Relaxed structures: Ti3Pt

In Ti3Pt, one Pt atom in 8 was replaced by Zn or Ir. All runs used one cell of 32 atoms, in which the atoms and the lattice relaxed.

Ti3Pt (Pm-3n), relaxed in N12 (VASP):
{"group": "Pm-3n", "cell": {"a": 4.979}, "sites": [["Pt", "2a", 0, 0, 0], ["Ti", "6d", 0, 0.25, 0.5]]}

Ti3Pt (Pm-3n), relaxed in r2SCAN+D3(BJ)+SOC (our DFT code):
{"group": "Pm-3n", "cell": {"a": 4.986}, "sites": [["Pt", "2a", 0, 0, 0], ["Ti", "6d", 0, 0.25, 0.5]]}

Zn substituting for Pt in Ti3Pt (Pm-3n), 1 in 8, relaxed in r2SCAN (our DFT code):
{"group": "Im-3", "cell": {"a": 10.052}, "sites": [["Pt", "6b", 0, 0, 0.5], ["Pt", "8c", 0.25, 0.25, 0.25], ["Ti", "24g", 0, 0.1243, 0.2533], ["Ti", "24g", 0, 0.3737, 0.2512], ["Zn", "2a", 0, 0, 0]]}

Zn substituting for Pt in Ti3Pt (Pm-3n), 1 in 8, relaxed in PBEsol (our DFT code):
{"group": "Im-3", "cell": {"a": 9.969}, "sites": [["Pt", "6b", 0, 0, 0.5], ["Pt", "8c", 0.25, 0.25, 0.25], ["Ti", "24g", 0, 0.1243, 0.2532], ["Ti", "24g", 0, 0.3738, 0.251], ["Zn", "2a", 0, 0, 0]]}

Zn substituting for Pt in Ti3Pt (Pm-3n), 1 in 8, relaxed in N12 (VASP):
{"group": "Im-3", "cell": {"a": 9.968}, "sites": [["Pt", "6b", 0, 0, 0.5], ["Pt", "8c", 0.25, 0.25, 0.25], ["Ti", "24g", 0, 0.1243, 0.2535], ["Ti", "24g", 0, 0.3736, 0.2512], ["Zn", "2a", 0, 0, 0]]}

Zn substituting for Pt in Ti3Pt (Pm-3n), 1 in 8, relaxed in r2SCAN+D3(BJ)+SOC (our DFT code):
{"group": "Im-3", "cell": {"a": 9.978}, "sites": [["Pt", "6b", 0, 0, 0.5], ["Pt", "8c", 0.25, 0.25, 0.25], ["Ti", "24g", 0, 0.1243, 0.2531], ["Ti", "24g", 0, 0.3737, 0.2511], ["Zn", "2a", 0, 0, 0]]}

Zn substituting for Pt in Ti3Pt (Pm-3n), 1 in 8, relaxed in HSE06 (our DFT code):
{"group": "Im-3", "cell": {"a": 10.033}, "sites": [["Pt", "6b", 0, 0, 0.5], ["Pt", "8c", 0.25, 0.25, 0.25], ["Ti", "24g", 0, 0.1241, 0.254], ["Ti", "24g", 0, 0.3727, 0.2521], ["Zn", "2a", 0, 0, 0]]}

Ir substituting for Pt in Ti3Pt (Pm-3n), 1 in 8, relaxed in r2SCAN (our DFT code):
{"group": "Im-3", "cell": {"a": 10.038}, "sites": [["Ir", "2a", 0, 0, 0], ["Pt", "6b", 0, 0, 0.5], ["Pt", "8c", 0.25, 0.25, 0.25], ["Ti", "24g", 0, 0.1255, 0.2478], ["Ti", "24g", 0, 0.3758, 0.2494]]}

Ir substituting for Pt in Ti3Pt (Pm-3n), 1 in 8, relaxed in PBEsol (our DFT code):
{"group": "Im-3", "cell": {"a": 9.956}, "sites": [["Ir", "2a", 0, 0, 0], ["Pt", "6b", 0, 0, 0.5], ["Pt", "8c", 0.25, 0.25, 0.25], ["Ti", "24g", 0, 0.1254, 0.248], ["Ti", "24g", 0, 0.3756, 0.2496]]}

Ir substituting for Pt in Ti3Pt (Pm-3n), 1 in 8, relaxed in N12 (VASP):
{"group": "Im-3", "cell": {"a": 9.951}, "sites": [["Ir", "2a", 0, 0, 0], ["Pt", "6b", 0, 0, 0.5], ["Pt", "8c", 0.25, 0.25, 0.25], ["Ti", "24g", 0, 0.1254, 0.248], ["Ti", "24g", 0, 0.3757, 0.2494]]}

Ir substituting for Pt in Ti3Pt (Pm-3n), 1 in 8, relaxed in r2SCAN+D3(BJ)+SOC (our DFT code):
{"group": "Im-3", "cell": {"a": 9.966}, "sites": [["Ir", "2a", 0, 0, 0], ["Pt", "6b", 0, 0, 0.5], ["Pt", "8c", 0.25, 0.25, 0.25], ["Ti", "24g", 0, 0.1255, 0.248], ["Ti", "24g", 0, 0.3757, 0.2495]]}

Ir substituting for Pt in Ti3Pt (Pm-3n), 1 in 8, relaxed in HSE06 (our DFT code):
{"group": "Im-3", "cell": {"a": 10.014}, "sites": [["Ir", "2a", 0, 0, 0], ["Pt", "6b", 0, 0, 0.5], ["Pt", "8c", 0.25, 0.25, 0.25], ["Ti", "24g", 0, 0.1262, 0.2473], ["Ti", "24g", 0, 0.3764, 0.2485]]}
